Computed properties of SrSbO2Cl (P21/m)

The starting structure is a calculated one from the Open Quantum Materials Database.

The geometry is from HSE06 (our DFT code, 420 eV cutoff) under symmetry constraints. Single-point runs followed with SCAN+rVV10 (VASP). Values from r2SCAN (our DFT code) and the machine-learned potential SevenNet-0 follow a separate relaxation.

Computing times, on virtual CPUs of a shared AMD EPYC server
Method | k-points | One run
HSE06 (our DFT code) | 4×7×4 | 64 s on 4 CPUs
HSE06 (VASP) | 3×4×3 | not given
r2SCAN (our DFT code) | 4×7×4 | 71 s on 1 CPU
SCAN+rVV10 (VASP) | 4×7×4 | not given
r2SCAN+rVV10 (our DFT code) | 4×7×4 | 60 s on 2 CPUs
HSEsol (VASP) | 3×4×3 | not given
SevenNet-0 | n/a | under 1 s on 1 CPU
One run is the wall time to compute the 10-atom cell from scratch, at fixed geometry with those k-points, plus any analysis of its bands, orbitals and charges, which differs between methods. Semilocal runs correct the energies, forces and stresses of HSE06 (VASP) and HSEsol (VASP) for a coarse k-mesh, and a single run's time leaves them out.

Spin-orbit coupling is left out of the properties listed below, though the crystal holds Sb. SCAN+rVV10 is the meta-GGA SCAN with nonlocal correlation for dispersion forces. SCAN+rVV10 typically makes a semiconductor's gap 0.8 eV too narrow.

Band gap (eV): HSE06 gives 4.53, r2SCAN gives 3.84, SCAN+rVV10 gives 3.76
Formation energy (eV/atom): HSE06 gives −2.126, r2SCAN gives −2.284, SevenNet-0 gives −2.142
Volume per atom (Å³): HSE06 gives 21.58, r2SCAN gives 21.39, SevenNet-0 gives 22.14
Bulk modulus (GPa): SevenNet-0 gives 33
Harmonic-mean electron mass (m_e): r2SCAN gives 0.941, SCAN+rVV10 gives 0.950
Harmonic-mean hole mass (m_e): r2SCAN gives 1.40, SCAN+rVV10 gives 1.41
Shear modulus (GPa): SevenNet-0 gives 15
Debye temperature from elasticity (K): SevenNet-0 gives 228

In HSE06 the gap is indirect.

At 0 K, PBEsol in our DFT code finds no imaginary vibration at the zone centre.

data_SrSbO2Cl
_symmetry_space_group_name_H-M 'P21/m'
_symmetry_Int_Tables_number 11
_cell_length_a 6.927
_cell_length_b 4.159
_cell_length_c 7.715
_cell_angle_alpha 90
_cell_angle_beta 103.91
_cell_angle_gamma 90
loop_
_atom_site_label
_atom_site_fract_x
_atom_site_fract_y
_atom_site_fract_z
O1 0.0433 0.25 0.9241
O2 0.0078 0.25 0.3322
Cl1 0.4246 0.25 0.6754
Sr1 0.1938 0.75 0.4283
Sb1 0.8503 0.25 0.0875

Sr has 3 Cl at 2.94 to 3.01 and 4 O at 2.46 to 2.82 Å; Sb has 4 O at 1.94 to 2.22 Å.